Monoclinic HfZrGa2 from first principles

HfZrGa2 was modelled from HfZrGa2 (I-4m2) by rearranging the Zr and Hf atoms into a pattern of space group C2.

Method
VASP relaxed the cell in r2SCAN, with PBE PAW potentials (Ga_d, Zr_sv, Hf_pv), a 450 eV cutoff, Gaussian smearing of 0.1 eV. A copy was also relaxed with PBEsol (VASP) and the machine-learned potential PET-MAD-S 1.6.

Computing times, on virtual CPUs of a shared Intel Xeon server
Method | k-points | One run
r2SCAN (VASP) | 6×6×6 | not given
r2SCAN (GPAW) | 6×6×6 | 21 min on 8 CPUs
PBEsol (VASP) | 6×6×6 | not given
PET-MAD-S 1.6 | n/a | under 1 s on 1 CPU
One run is the wall time to compute the 16-atom cell from scratch, at fixed geometry with those k-points, plus any analysis of its bands, orbitals and charges, which differs between methods.

The density of states is a broadened average over interpolated bands, and can be 20% or more from the value at the Fermi level itself.

Structure
The crystal is monoclinic (C2). Its primitive cell in POSCAR format:
HfZrGa2
1.0
3.8485 3.8485 0
3.8485 -3.8485 0.0002
-1.9245 -1.924 -10.1341
Ga Zr Hf
8 4 4
Direct
0.665 0.9992 0.3308
0.1666 0.5008 0.3325
0.8355 0.5008 0.6718
0.3354 0.9992 0.6701
0.6646 0.2502 0.8308
0.1671 0.7498 0.8325
0.335 0.2498 0.1717
0.8359 0.7502 0.1701
0.1973 0.2498 0.8956
0.803 0.2502 0.107
0.8039 0.0004 0.6069
0.6982 0.4996 0.3956
0.6978 0.7502 0.8948
0.3042 0.7498 0.1077
0.3035 0.4996 0.6078
0.197 0.0004 0.3948

Properties
Property | Method and value
Formation energy (eV/atom) | r2SCAN gives −0.668, PBEsol gives −0.630, PET-MAD-S 1.6 gives −0.663
Volume per atom (Å³) | r2SCAN gives 18.76, PBEsol gives 18.39, PET-MAD-S 1.6 gives 18.83
Bulk modulus (GPa) | PET-MAD-S 1.6 gives 114
Density of states within 0.4 eV of E_F (states/eV per atom) | r2SCAN gives 0.54, PBEsol gives 0.60

It has no band gap in r2SCAN, and the states at the Fermi level are mainly Zr d and Hf d.

Stability
At 0 K, PET-MAD-S 1.6 finds no imaginary vibration in a supercell of 64 atoms.